Relaxed structures: Cs2MnS2

In Cs2MnS2, every Mn atom was replaced by Fe or Zn. Each began in the structure of Cs2MnS2, and the atoms and the lattice relaxed within its symmetry.

Cs2MnS2 (Ibam), spin-polarized, relaxed in LDA (VASP):
{"group": "Ibam", "cell": {"a": 7.079, "b": 13.527, "c": 6.273}, "sites": [["Cs", "8j", 0.1614, 0.3498, 0.5], ["Mn", "4a", 0, 0, 0.25], ["S", "8j", 0.1761, 0.0944, 0.5]]}

Cs2ZnS2 (Ibam), held on the lattice of Cs2MnS2, relaxed in LDA (VASP):
{"group": "Ibam", "cell": {"a": 7.08, "b": 13.526, "c": 6.273}, "sites": [["Cs", "8j", 0.1674, 0.3521, 0.5], ["S", "8j", 0.1725, 0.0936, 0.5], ["Zn", "4a", 0, 0, 0.25]]}
